Crystal record: In2SMoO8 (Cmmm)

This crystal was modelled from In2TeMoO8 (Cmmm) by replacing Te by S.

Method
Structure relaxed by r2SCAN in a DFT program. Relaxed separately: the hybrid HSE06, PBEsol and the machine-learned potential MACE-MPA-0.

Computing times, on virtual CPUs of a shared Intel Xeon server
Method | k-points | One run
r2SCAN | 5×5×4 | 95 s on 1 CPU
PBEsol | 5×5×4 | 72 s on 1 CPU
r2SCAN+D3(BJ) | 5×5×4 | 68 s on 1 CPU
HSE06 | 4×4×3 | 2.6 min on 1 CPU
MACE-MPA-0 | n/a | 3 s on 1 CPU
One run is the wall time to compute the 12-atom cell from scratch, at fixed geometry with those k-points, plus any analysis of its bands, orbitals and charges, which differs between methods. Semilocal runs correct the energies, forces and stresses of HSE06 for a coarse k-mesh, and a single run's time leaves them out.

The formation energy's elemental references include the S8 molecule. The HSE06 k-mesh is coarse, which can put its gap about 0.1 eV off.

Structure
{"space_group": "Cmmm (No. 65)", "abc_angstrom": [6.496, 6.679, 6.081], "angles": [90, 90, 90], "sites": [["O", "4g", 0.2115, 0, 0], ["O", "4h", 0.2375, 0, 0.5], ["O", "8n", 0, 0.3291, 0.2838], ["Mo", "2b", 0, 0.5, 0], ["In", "4k", 0, 0, 0.2591], ["S", "2c", 0, 0.5, 0.5]]}

In has 6 O at 2.09 to 2.20 Å; Mo has 6 O at 1.87 to 2.07 Å; S has 6 O at 1.71 to 1.74 Å.

Properties
Property | Method and value
Band gap (eV) | r2SCAN gives 0.63, HSE06 gives 1.80, PBEsol gives 0.31
Formation energy (eV/atom) | r2SCAN gives −1.450, HSE06 gives −1.284, PBEsol gives −1.375
Volume per atom (Å³) | r2SCAN gives 10.99, HSE06 gives 10.83, PBEsol gives 11.10, MACE-MPA-0 gives 11.50
Bulk modulus (GPa) | PBEsol gives 160, MACE-MPA-0 gives 171
Harmonic-mean electron mass (m_e) | r2SCAN gives 0.948, HSE06 gives 0.834, PBEsol gives 1.058
Harmonic-mean hole mass (m_e) | HSE06 gives 1.81, PBEsol gives 0.37

In r2SCAN the gap is indirect; the valence edge is mainly Mo d. PBEsol+DMFT in the program w2dynamics has no result, as its Monte Carlo chains stayed in different states.

Stability
At 0 K, r2SCAN finds it unstable, with imaginary vibration at the zone centre (down to 240i cm⁻¹).